Relaxed structures: Ca2As2O7

In Ca2As2O7, one As atom in 6 was replaced by P, Ge or Sn. All runs used one cell of 33 atoms, in which the atoms and the lattice relaxed.

P substituting for As in Ca2As2O7 (C2/m), 1 in 6, relaxed in HSE06:
33
Lattice="-6.0448 0 -4.791 -4.4766 -4.6593 4.7927 -4.4766 4.6593 4.7927" pbc="T T T"
P -4.94 0 -2.856
O -6.497 0 -2.521
As -8.165 0 -1.99
O -4.198 0 -1.525
O -8.377 -1.387 -1.091
O -8.377 1.387 -1.091
Ca -7.034 -2.89 0.033
Ca -10.511 -1.825 0.012
Ca -10.511 1.825 0.012
Ca -7.034 2.89 0.033
O -9.15 -3.395 1.12
O -5.627 -1.381 1.084
O -5.627 1.381 1.084
O -9.15 3.395 1.12
O -9.879 0 1.333
O -2.942 0 1.356
As -5.833 0 1.994
O -7.463 0 2.579
As -9.184 0 2.844
O -11.937 0 3.362
O -4.969 0 3.416
O -5.939 -3.267 3.713
O -9.44 -1.4 3.705
O -9.44 1.4 3.705
O -5.939 3.267 3.713
Ca -8.027 -2.887 4.734
Ca -8.027 2.887 4.734
O -6.619 -1.384 5.848
O -6.619 1.384 5.848
O -10.773 0 6.13
As -6.797 0 6.756
O -8.381 0 7.475
As -10.106 0 7.645

P substituting for As in Ca2As2O7 (C2/m), 1 in 6, relaxed in PBEsol:
33
Lattice="-6.0231 0 -4.7899 -4.4452 -4.6293 4.7721 -4.4452 4.6293 4.7721" pbc="T T T"
P -4.915 0 -2.871
O -6.497 0 -2.624
As -8.168 0 -2.018
O -4.203 0 -1.512
O -8.349 -1.405 -1.115
O -8.349 1.405 -1.115
Ca -7.004 -2.863 0.019
Ca -10.455 -1.831 -0.008
Ca -10.455 1.831 -0.008
Ca -7.004 2.863 0.019
O -9.066 -3.355 1.088
O -5.609 -1.392 1.077
O -5.609 1.392 1.077
O -9.066 3.355 1.088
O -9.776 0 1.263
O -2.978 0 1.315
As -5.789 0 2.002
O -7.387 0 2.725
As -9.154 0 2.822
O -11.803 0 3.321
O -4.872 0 3.413
O -5.933 -3.22 3.694
O -9.423 -1.425 3.667
O -9.423 1.425 3.667
O -5.933 3.22 3.694
Ca -7.996 -2.859 4.698
Ca -7.996 2.859 4.698
O -6.572 -1.397 5.811
O -6.572 1.397 5.811
O -10.668 0 6.061
As -6.736 0 6.728
As -10.049 0 7.61
O -8.29 0 7.564

P substituting for As in Ca2As2O7 (C2/m), 1 in 6, relaxed in r2SCAN:
33
Lattice="-6.0542 0 -4.7918 -4.4639 -4.637 4.7686 -4.4639 4.637 4.7686" pbc="T T T"
P -4.941 0 -2.865
O -6.515 0 -2.598
As -8.181 0 -2.022
O -4.229 0 -1.516
O -8.38 -1.393 -1.123
O -8.38 1.393 -1.123
Ca -7.035 -2.867 0.017
Ca -10.505 -1.831 -0.013
Ca -10.505 1.831 -0.013
Ca -7.035 2.867 0.017
O -9.117 -3.37 1.092
O -5.63 -1.384 1.08
O -5.63 1.384 1.08
O -9.117 3.37 1.092
O -9.829 0 1.276
O -2.96 0 1.326
As -5.822 0 1.996
O -7.435 0 2.653
As -9.179 0 2.811
O -11.902 0 3.322
O -4.931 0 3.408
O -5.948 -3.239 3.686
O -9.454 -1.41 3.659
O -9.454 1.41 3.659
O -5.948 3.239 3.686
Ca -8.025 -2.863 4.698
Ca -8.025 2.863 4.698
O -6.602 -1.387 5.815
O -6.602 1.387 5.815
O -10.728 0 6.07
As -6.777 0 6.728
O -8.347 0 7.5
As -10.088 0 7.599

Ge substituting for As in Ca2As2O7 (C2/m), 1 in 6, spin-polarized, relaxed in HSE06:
33
Lattice="-6.0271 0 -4.8377 -4.4636 -4.7389 4.8394 -4.4636 4.7389 4.8394" pbc="T T T"
Ge -4.863 0 -3.041
O -6.386 0 -2.101
As -8.091 0 -1.955
O -3.908 0 -1.472
O -8.433 -1.39 -1.094
O -8.433 1.39 -1.094
Ca -7.045 -2.887 -0.002
Ca -10.468 -1.776 0.013
Ca -10.468 1.776 0.013
Ca -7.045 2.887 -0.002
O -9.103 -3.258 0.99
O -5.541 -1.387 1.048
O -5.541 1.387 1.048
O -9.103 3.258 0.99
O -2.791 0 1.376
O -10.042 0 1.49
As -5.825 0 1.938
O -7.54 0 2.199
As -9.139 0 2.887
O -5.107 0 3.432
O -12.156 0 3.494
O -5.806 -3.343 3.801
O -9.328 -1.376 3.811
O -9.328 1.376 3.811
O -5.806 3.343 3.801
Ca -7.911 -2.884 4.905
Ca -7.911 2.884 4.905
O -6.535 -1.395 5.946
O -6.535 1.395 5.946
O -11.132 0 6.425
As -6.802 0 6.815
O -8.558 0 6.96
As -10.094 0 7.754

Ge substituting for As in Ca2As2O7 (C2/m), 1 in 6, spin-polarized, relaxed in PBEsol:
33
Lattice="-6.0173 0 -4.8332 -4.4481 -4.6887 4.8246 -4.4481 4.6887 4.8246" pbc="T T T"
Ge -4.783 0 -2.908
O -6.353 0 -2.003
As -8.079 0 -1.942
O -3.809 0 -1.409
O -8.452 -1.401 -1.082
O -8.452 1.401 -1.082
Ca -7.021 -2.836 -0.014
Ca -10.456 -1.779 0.009
Ca -10.456 1.779 0.009
Ca -7.021 2.836 -0.014
O -9.063 -3.219 1.021
O -9.063 3.219 1.021
O -5.501 -1.405 1.051
O -5.501 1.405 1.051
O -2.762 0 1.359
O -10.093 0 1.468
As -5.807 0 1.929
O -7.568 0 2.037
As -9.134 0 2.847
O -12.143 0 3.508
O -5.145 0 3.463
O -5.792 -3.275 3.763
O -9.313 -1.39 3.778
O -9.313 1.39 3.778
O -5.792 3.275 3.763
Ca -7.888 -2.875 4.86
Ca -7.888 2.875 4.86
O -6.497 -1.418 5.927
O -6.497 1.418 5.927
O -11.064 0 6.302
As -6.763 0 6.79
O -8.544 0 6.862
As -10.081 0 7.702

Ge substituting for As in Ca2As2O7 (C2/m), 1 in 6, spin-polarized, relaxed in r2SCAN:
33
Lattice="-6.0332 0 -4.8226 -4.4564 -4.725 4.8097 -4.4564 4.725 4.8097" pbc="T T T"
Ge -4.852 0 -3.002
As -8.09 0 -1.956
O -6.373 0 -2.047
O -3.863 0 -1.47
O -8.451 -1.394 -1.1
O -8.451 1.394 -1.1
Ca -7.047 -2.864 -0.011
Ca -10.469 -1.776 0.005
Ca -10.469 1.776 0.005
Ca -7.047 2.864 -0.011
O -9.099 -3.241 0.99
O -5.525 -1.392 1.036
O -5.525 1.392 1.036
O -9.099 3.241 0.99
O -2.764 0 1.348
O -10.071 0 1.471
As -5.823 0 1.92
O -7.559 0 2.106
As -9.141 0 2.855
O -5.132 0 3.429
O -12.172 0 3.483
O -5.792 -3.321 3.771
O -9.327 -1.379 3.783
O -9.327 1.379 3.783
O -5.792 3.321 3.771
Ca -7.9 -2.879 4.856
Ca -7.9 2.879 4.856
O -6.517 -1.404 5.911
O -6.517 1.404 5.911
O -11.125 0 6.367
As -6.788 0 6.773
O -8.559 0 6.863
As -10.076 0 7.702

Sn substituting for As in Ca2As2O7 (C2/m), 1 in 6, spin-polarized, relaxed in HSE06:
33
Lattice="-5.9774 0 -4.9019 -4.4558 -4.7789 4.9399 -4.4558 4.7789 4.9399" pbc="T T T"
Sn -4.602 0 -3.106
O -6.338 0 -2.094
As -8.031 0 -1.978
O -3.923 0 -1.186
O -8.417 -1.389 -1.131
O -8.417 1.389 -1.131
Ca -6.973 -2.837 -0.078
Ca -6.973 2.837 -0.078
O -8.959 -3.091 0.993
O -8.959 3.091 0.993
O -5.518 -1.391 1.102
O -5.518 1.391 1.102
O -2.766 0 1.411
O -10.054 0 1.59
As -5.823 0 1.981
O -7.542 0 2.171
As -9.096 0 2.953
O -5.155 0 3.5
O -12.158 0 3.623
O -5.809 -3.386 3.87
O -9.255 -1.375 3.895
O -9.255 1.375 3.895
O -5.809 3.386 3.87
Ca -4.446 -1.751 4.929
Ca -4.446 1.751 4.929
Ca -7.882 -2.893 5.109
Ca -7.882 2.893 5.109
O -6.52 -1.393 6.116
O -6.52 1.393 6.116
O -11.168 0 6.587
As -6.802 0 6.983
O -8.576 0 7.084
As -10.098 0 7.91

Sn substituting for As in Ca2As2O7 (C2/m), 1 in 6, spin-polarized, relaxed in PBEsol:
33
Lattice="-5.9878 0 -4.9138 -4.4451 -4.7121 4.9294 -4.4451 4.7121 4.9294" pbc="T T T"
Sn -4.535 0 -2.976
As -8.05 0 -1.966
O -6.339 0 -2.039
O -8.454 -1.4 -1.115
O -3.805 0 -1.148
O -8.454 1.4 -1.115
Ca -6.961 -2.796 -0.088
Ca -6.961 2.796 -0.088
O -8.957 -3.049 0.99
O -8.957 3.049 0.99
O -5.495 -1.412 1.105
O -5.495 1.412 1.105
O -2.754 0 1.411
O -10.1 0 1.546
O -7.572 0 2.031
As -5.815 0 1.971
As -9.102 0 2.9
O -5.194 0 3.525
O -12.154 0 3.624
O -5.801 -3.299 3.832
O -9.254 -1.389 3.847
O -9.254 1.389 3.847
O -5.801 3.299 3.832
Ca -4.461 -1.748 4.921
Ca -4.461 1.748 4.921
Ca -7.876 -2.873 5.06
Ca -7.876 2.873 5.06
O -6.491 -1.413 6.105
O -6.491 1.413 6.105
O -11.127 0 6.473
O -8.57 0 7.008
As -6.776 0 6.971
As -10.108 0 7.861

Sn substituting for As in Ca2As2O7 (C2/m), 1 in 6, spin-polarized, relaxed in r2SCAN:
33
Lattice="-5.9845 0 -4.8914 -4.4482 -4.7569 4.9137 -4.4482 4.7569 4.9137" pbc="T T T"
Sn -4.589 0 -3.079
As -8.033 0 -1.978
O -6.328 0 -2.047
O -3.91 0 -1.167
O -8.439 -1.394 -1.14
O -8.439 1.394 -1.14
Ca -6.968 -2.814 -0.087
Ca -6.968 2.814 -0.087
O -8.952 -3.054 1.001
O -8.952 3.054 1.001
O -5.499 -1.398 1.096
O -5.499 1.398 1.096
O -2.732 0 1.384
O -10.077 0 1.566
As -5.822 0 1.966
O -7.558 0 2.076
As -9.093 0 2.916
O -5.189 0 3.503
O -12.17 0 3.62
O -5.811 -3.358 3.83
O -5.811 3.358 3.83
O -9.244 -1.377 3.863
O -9.244 1.377 3.863
Ca -4.448 -1.752 4.906
Ca -4.448 1.752 4.906
Ca -7.871 -2.875 5.069
Ca -7.871 2.875 5.069
O -6.495 -1.402 6.095
O -6.495 1.402 6.095
O -11.156 0 6.51
O -8.569 0 7.003
As -6.782 0 6.955
As -10.089 0 7.844
